Relaxed structures: In2Al4NSb5

Hydrostatic pressure was applied to In2Al4NSb5. The atoms and the lattice relaxed at each pressure.

In2Al4NSb5 (P3m1), at 1.5 GPa, relaxed in PBEsol (VASP):
{"group": "P3m1", "cell": {"a": 4.22, "c": 20.896}, "sites": [["Al", "1b", "1/3", "2/3", 0.0023], ["Al", "1b", "1/3", "2/3", 0.3684], ["Al", "1c", "2/3", "1/3", 0.4683], ["Al", "1c", "2/3", "1/3", 0.8301], ["In", "1b", "1/3", "2/3", 0.6523], ["In", "1c", "2/3", "1/3", 0.1859], ["N", "1b", "1/3", "2/3", 0.4567], ["Sb", "1b", "1/3", "2/3", 0.1285], ["Sb", "1b", "1/3", "2/3", 0.7852], ["Sb", "1c", "2/3", "1/3", 0.3182], ["Sb", "1c", "2/3", "1/3", 0.5951], ["Sb", "1c", "2/3", "1/3", 0.9571]]}

In2Al4NSb5 (P3m1), at 3 GPa, relaxed in PBEsol (VASP):
{"group": "P3m1", "cell": {"a": 4.176, "c": 20.817}, "sites": [["Al", "1b", "1/3", "2/3", 0.0025], ["Al", "1b", "1/3", "2/3", 0.3687], ["Al", "1c", "2/3", "1/3", 0.4679], ["Al", "1c", "2/3", "1/3", 0.8304], ["In", "1b", "1/3", "2/3", 0.6528], ["In", "1c", "2/3", "1/3", 0.1864], ["N", "1b", "1/3", "2/3", 0.4572], ["Sb", "1b", "1/3", "2/3", 0.128], ["Sb", "1b", "1/3", "2/3", 0.785], ["Sb", "1c", "2/3", "1/3", 0.318], ["Sb", "1c", "2/3", "1/3", 0.5945], ["Sb", "1c", "2/3", "1/3", 0.9567]]}

In2Al4NSb5 (P3m1), at 4.5 GPa, relaxed in PBEsol (VASP):
{"group": "P3m1", "cell": {"a": 4.133, "c": 20.763}, "sites": [["Al", "1b", "1/3", "2/3", 0.0027], ["Al", "1b", "1/3", "2/3", 0.369], ["Al", "1c", "2/3", "1/3", 0.4675], ["Al", "1c", "2/3", "1/3", 0.8308], ["In", "1b", "1/3", "2/3", 0.6534], ["In", "1c", "2/3", "1/3", 0.1869], ["N", "1b", "1/3", "2/3", 0.4576], ["Sb", "1b", "1/3", "2/3", 0.1275], ["Sb", "1b", "1/3", "2/3", 0.7849], ["Sb", "1c", "2/3", "1/3", 0.3178], ["Sb", "1c", "2/3", "1/3", 0.5937], ["Sb", "1c", "2/3", "1/3", 0.9564]]}

In2Al4NSb5 (P3m1), at 6 GPa, relaxed in PBEsol (VASP):
{"group": "P3m1", "cell": {"a": 4.094, "c": 20.713}, "sites": [["Al", "1b", "1/3", "2/3", 0.0028], ["Al", "1b", "1/3", "2/3", 0.3695], ["Al", "1c", "2/3", "1/3", 0.4672], ["Al", "1c", "2/3", "1/3", 0.8309], ["In", "1b", "1/3", "2/3", 0.6537], ["In", "1c", "2/3", "1/3", 0.1875], ["N", "1b", "1/3", "2/3", 0.4581], ["Sb", "1b", "1/3", "2/3", 0.127], ["Sb", "1b", "1/3", "2/3", 0.7844], ["Sb", "1c", "2/3", "1/3", 0.3178], ["Sb", "1c", "2/3", "1/3", 0.593], ["Sb", "1c", "2/3", "1/3", 0.956]]}
